Relaxed structures: Ti2C

The amount of S in Ti2C was varied, by putting it in place of one C atom in cells of 48 and 12 atoms. In each cell the atoms and the lattice relaxed.

S substituting for C in Ti2C (Fd-3m), 6.25% S, relaxed in r2SCAN (VASP):
{"group": "R-3m", "cell": {"a": 12.233, "c": 15.102}, "sites": [["C", "9e", 0, 0.5, 0], ["C", "18g", 0, 0.2492, 0.5], ["C", "18h", 0.0835, 0.1671, 0.1698], ["S", "3a", 0, 0, 0], ["Ti", "6c", 0, 0, 0.247], ["Ti", "18h", 0.0001, 0.5, 0.7576], ["Ti", "18h", 0.0847, 0.1693, 0.9045], ["Ti", "18h", 0.0875, 0.175, 0.419], ["Ti", "36i", 0.0092, 0.2551, 0.2488]]}

S substituting for C in Ti2C (Fd-3m), 6.25% S, relaxed in PBEsol (VASP):
{"group": "R-3m", "cell": {"a": 12.121, "c": 14.965}, "sites": [["C", "9e", 0, 0.5, 0], ["C", "18g", 0, 0.2494, 0.5], ["C", "18h", 0.0836, 0.1671, 0.1699], ["S", "3a", 0, 0, 0], ["Ti", "6c", 0, 0, 0.2471], ["Ti", "18h", 0.0003, 0.5002, 0.7573], ["Ti", "18h", 0.0848, 0.1695, 0.9046], ["Ti", "18h", 0.0874, 0.1748, 0.419], ["Ti", "36i", 0.0088, 0.2549, 0.249]]}

S substituting for C in Ti2C (Fd-3m), 25% S, relaxed in r2SCAN (VASP):
{"group": "R-3m", "cell": {"a": 6.157, "c": 15.548}, "sites": [["C", "9e", 0, 0.5, 0], ["S", "3b", 0, 0, 0.5], ["Ti", "6c", 0, 0, 0.2564], ["Ti", "18h", 0.0037, 0.5018, 0.7399]]}

S substituting for C in Ti2C (Fd-3m), 25% S, relaxed in PBEsol (VASP):
{"group": "R-3m", "cell": {"a": 6.098, "c": 15.43}, "sites": [["C", "9e", 0, 0.5, 0], ["S", "3b", 0, 0, 0.5], ["Ti", "6c", 0, 0, 0.2564], ["Ti", "18h", 0.0032, 0.5016, 0.74]]}

S substituting for C in Ti2C (Fd-3m), 25% S, relaxed in AM05 (Quantum ESPRESSO):
{"group": "R-3m", "cell": {"a": 6.096, "c": 15.426}, "sites": [["C", "9e", 0, 0.5, 0], ["S", "3b", 0, 0, 0.5], ["Ti", "6c", 0, 0, 0.2565], ["Ti", "18h", 0.0025, 0.5012, 0.74]]}
